Relaxed structures: Hf4ZrRh

The amount of Y in Hf4ZrRh was varied, by putting it in place of one Hf atom (12-fold site) in cells of 24, 12 and 6 atoms. In each cell the atoms and the lattice relaxed.

Hf4ZrRh (P4/mmm), relaxed in LDA (GPAW):
{"group": "P4/mmm", "cell": {"a": 3.182, "c": 11.515}, "sites": [["Hf", "2g", 0, 0, 0.3602], ["Hf", "2h", 0.5, 0.5, 0.1865], ["Rh", "1d", 0.5, 0.5, 0.5], ["Zr", "1a", 0, 0, 0]]}

Y substituting for Hf (12-fold site) in Hf4ZrRh (P4/mmm), 6.25% Y, relaxed in r2SCAN (VASP):
{"group": "I4mm", "cell": {"a": 6.473, "c": 23.968}, "sites": [["Hf", "2a", 0, 0, 0.1561], ["Hf", "2a", 0, 0, 0.653], ["Hf", "2a", 0, 0, 0.8467], ["Hf", "4b", 0, 0.5, 0.1544], ["Hf", "4b", 0, 0.5, 0.3462], ["Hf", "8c", 0.2489, 0.2489, 0.9328], ["Hf", "8c", 0.2491, 0.2491, 0.0688], ["Rh", "2a", 0, 0, 0.0002], ["Rh", "2a", 0, 0, 0.5015], ["Rh", "4b", 0, 0.5, 0.0012], ["Y", "2a", 0, 0, 0.3411], ["Zr", "8c", 0.2379, 0.2379, 0.7478]]}

Y substituting for Hf (12-fold site) in Hf4ZrRh (P4/mmm), 6.25% Y, relaxed in PBEsol (Quantum ESPRESSO):
{"group": "I4mm", "cell": {"a": 6.434, "c": 23.533}, "sites": [["Hf", "2a", 0, 0, 0.1573], ["Hf", "2a", 0, 0, 0.6538], ["Hf", "2a", 0, 0, 0.8457], ["Hf", "4b", 0, 0.5, 0.1558], ["Hf", "4b", 0, 0.5, 0.3446], ["Hf", "8c", 0.249, 0.249, 0.0694], ["Hf", "8c", 0.2491, 0.2491, 0.9321], ["Rh", "2a", 0, 0, 0.5013], ["Rh", "2a", 0, 0, 0.9999], ["Rh", "4b", 0, 0.5, 0.001], ["Y", "2a", 0, 0, 0.3403], ["Zr", "8c", 0.2387, 0.2387, 0.7482]]}

Y substituting for Hf (12-fold site) in Hf4ZrRh (P4/mmm), 12.5% Y, relaxed in r2SCAN (VASP):
12
Lattice="-3.2512 3.2512 0 -3.2512 -3.2512 0 3.2512 0 12.0414" pbc="T T T"
Y -1.626 -1.626 2.254
Hf -1.626 1.626 2.335
Hf -3.251 0 4.446
Hf 0 0 4.446
Rh -1.626 -1.626 6.058
Rh -1.626 1.626 6.088
Hf -3.251 0 7.685
Hf 0 0 7.685
Hf -1.626 -1.626 9.722
Hf -1.626 1.626 9.732
Zr -3.251 0 11.92
Zr 0 0 11.92

Y substituting for Hf (12-fold site) in Hf4ZrRh (P4/mmm), 12.5% Y, relaxed in PBEsol (Quantum ESPRESSO):
12
Lattice="-3.2287 3.2287 0 -3.2287 -3.2287 0 3.2287 0 11.8282" pbc="T T T"
Y -1.614 -1.614 2.192
Hf -1.614 1.614 2.249
Hf -3.229 0 4.347
Hf 0 0 4.347
Rh -1.614 -1.614 5.942
Rh -1.614 1.614 5.97
Hf -3.229 0 7.56
Hf 0 0 7.56
Hf -1.614 -1.614 9.584
Hf -1.614 1.614 9.586
Zr -3.229 0 11.729
Zr 0 0 11.729

Y substituting for Hf (12-fold site) in Hf4ZrRh (P4/mmm), 25% Y, relaxed in r2SCAN (VASP):
6
Lattice="3.2529 0 0 0 3.2529 0 0 0 12.516" pbc="T T T"
Y 1.626 1.626 2.394
Hf 0 0 4.792
Rh 1.626 1.626 6.358
Hf 0 0 8.002
Hf 1.626 1.626 10.055
Zr 0 0 12.207

Y substituting for Hf (12-fold site) in Hf4ZrRh (P4/mmm), 25% Y, relaxed in PBEsol (Quantum ESPRESSO):
6
Lattice="3.2384 0 0 0 3.2384 0 0 0 12.1533" pbc="T T T"
Y 1.619 1.619 2.293
Hf 0 0 4.595
Rh 1.619 1.619 6.159
Hf 0 0 7.781
Hf 1.619 1.619 9.804
Zr 0 0 11.905

Y substituting for Hf (12-fold site) in Hf4ZrRh (P4/mmm), 25% Y, relaxed in LDA (GPAW):
6
Lattice="3.2142 0 0 0 3.2142 0 0 0 11.9486" pbc="T T T"
Y 1.607 1.607 2.248
Hf 0 0 4.503
Rh 1.607 1.607 6.054
Hf 0 0 7.661
Hf 1.607 1.607 9.648
Zr 0 0 11.706
